Relaxed structures: TaNbRu2

Biaxial strain was applied to TaNbRu2 in the (100) plane. Positive strain is tensile. The atoms and the rest of the lattice relaxed, so that the only stress is the imposed one.

TaNbRu2 (P4/mmm), relaxed in PBEsol (VASP):
{"group": "P4/mmm", "cell": {"a": 3.02, "c": 6.828}, "sites": [["Nb", "1d", 0.5, 0.5, 0.5], ["Ru", "2g", 0, 0, 0.2322], ["Ta", "1c", 0.5, 0.5, 0]]}

TaNbRu2 (P4/mmm), -3% biaxial strain in the (100) plane, relaxed in PBEsol (VASP):
{"group": "Pmmm", "cell": {"a": 2.929, "b": 3.125, "c": 6.625}, "sites": [["Nb", "1h", 0.5, 0.5, 0.5], ["Ru", "2q", 0, 0, 0.2375], ["Ta", "1f", 0.5, 0.5, 0]]}

TaNbRu2 (P4/mmm), -1.5% biaxial strain in the (100) plane, relaxed in PBEsol (VASP):
{"group": "Pmmm", "cell": {"a": 2.975, "b": 3.065, "c": 6.727}, "sites": [["Nb", "1h", 0.5, 0.5, 0.5], ["Ru", "2q", 0, 0, 0.2339], ["Ta", "1f", 0.5, 0.5, 0]]}

TaNbRu2 (P4/mmm), +1.5% biaxial strain in the (100) plane, relaxed in PBEsol (VASP):
{"group": "Pmmm", "cell": {"a": 2.984, "b": 3.065, "c": 6.932}, "sites": [["Nb", "1h", 0.5, 0.5, 0.5], ["Ru", "2q", 0, 0, 0.2312], ["Ta", "1f", 0.5, 0.5, 0]]}

TaNbRu2 (P4/mmm), +3% biaxial strain in the (100) plane, relaxed in PBEsol (VASP):
{"group": "Pmmm", "cell": {"a": 2.953, "b": 3.11, "c": 7.034}, "sites": [["Nb", "1h", 0.5, 0.5, 0.5], ["Ru", "2q", 0, 0, 0.2308], ["Ta", "1f", 0.5, 0.5, 0]]}

TaNbRu2 (P4/mmm), +3% biaxial strain in the (100) plane, other dimensions held, relaxed in PBEsol (VASP):
{"group": "Pmmm", "cell": {"a": 3.02, "b": 3.11, "c": 7.034}, "sites": [["Nb", "1h", 0.5, 0.5, 0.5], ["Ru", "2q", 0, 0, 0.228], ["Ta", "1f", 0.5, 0.5, 0]]}
